Relaxed structures: FePTe3

In a sheet of FePTe3, a fraction x of the Fe atoms was replaced by Mn. Every composition used one cell of 10 atoms with 2 of these sites, and the atoms and the in-plane lattice relaxed.

A sheet of MnFeP2Te6, spin-polarized, relaxed in PBE (GPAW):
10
Lattice="6.7893 0 0 -3.3946 5.8797 0 0 0 16.0237" pbc="T T F"
Te 4.618 0.335 6.448
Te 1.375 1.713 6.448
Te 4.191 3.832 6.448
P 0 3.92 6.901
Mn 0 0 8.012
Fe 3.395 1.96 8.012
P 0 3.92 9.123
Te 2.171 0.335 9.576
Te 5.414 1.713 9.576
Te 2.599 3.832 9.576
